Relaxed structures: Zr

The crystal structure of Zr was changed from P6/mmm to hcp, fcc or bcc. The composition was held, and the atoms and the lattice relaxed within each structure's symmetry.

Zr (P6/mmm), relaxed in revTPSS (VASP):
{"group": "P6/mmm", "cell": {"a": 5.002, "c": 3.126}, "sites": [["Zr", "1a", 0, 0, 0], ["Zr", "2d", "1/3", "2/3", 0.5]]}

Zr (P63/mmc), relaxed in revTPSS (VASP):
{"group": "P6_3/mmc", "cell": {"a": 3.207, "c": 5.135}, "sites": [["Zr", "2c", "1/3", "2/3", 0.25]]}

Zr (Fm-3m), relaxed in r2SCAN (VASP):
{"group": "Fm-3m", "cell": {"a": 4.536}, "sites": [["Zr", "4a", 0, 0, 0]]}

Zr (Fm-3m), relaxed in revTPSS (VASP):
{"group": "Fm-3m", "cell": {"a": 4.49}, "sites": [["Zr", "4a", 0, 0, 0]]}

Zr (Im-3m), unstable to distortion according to a learned potential, relaxed in r2SCAN (VASP):
{"group": "Im-3m", "cell": {"a": 3.581}, "sites": [["Zr", "2a", 0, 0, 0]]}

Zr (Im-3m), unstable to distortion according to a learned potential, relaxed in revTPSS (VASP):
{"group": "Im-3m", "cell": {"a": 3.544}, "sites": [["Zr", "2a", 0, 0, 0]]}
